Relaxed structures: La2NBi

The outermost plane of La on both faces of a (100) film of La2NBi was replaced by Y, In or Pr. The film has 12 atoms in its cell. They relaxed, at the in-plane lattice that an earlier step gave it.

A (100) film of La2NBi, about 7 Å thick, relaxed in PBEsol:
12
Lattice="4.7714 0 0 0 9.4139 0 0 0 17.7716" pbc="T T F"
La 2.386 0.179 6.461
Bi 0 2.786 6.536
N 0 8.494 6.558
La 0 6.341 6.677
N 2.386 0.718 8.886
La 2.386 3.079 8.886
Bi 2.386 6.582 8.886
La 0 9.405 8.886
La 0 6.341 11.095
Bi 0 2.786 11.236
N 0 8.494 11.213
La 2.386 0.179 11.31

A (100) film of La2NBi, about 7 Å thick, with Y for the outermost La, relaxed in PBEsol:
12
Lattice="4.7714 0 0 0 9.4139 0 0 0 17.8493" pbc="T T F"
Bi 0 2.703 6.582
N 0 8.543 6.627
Y 2.386 0.192 6.674
La 0 6.41 6.673
N 2.386 0.66 8.925
La 2.386 3.067 8.925
Bi 2.386 6.563 8.925
La 0 9.4 8.925
Y 2.386 0.192 11.176
La 0 6.41 11.176
N 0 8.543 11.222
Bi 0 2.703 11.267

A (100) film of La2NBi, about 7 Å thick, with In for the outermost La, relaxed in PBEsol:
12
Lattice="4.7714 0 0 0 9.4139 0 0 0 17.8493" pbc="T T F"
Bi 0 2.629 6.409
In 2.386 0.517 6.622
La 0 6.368 6.656
N 0 8.434 6.708
N 2.386 0.738 8.925
La 2.386 3.004 8.925
Bi 2.386 6.393 8.925
La 0 9.353 8.925
N 0 8.434 11.141
In 2.386 0.517 11.227
La 0 6.368 11.193
Bi 0 2.629 11.44
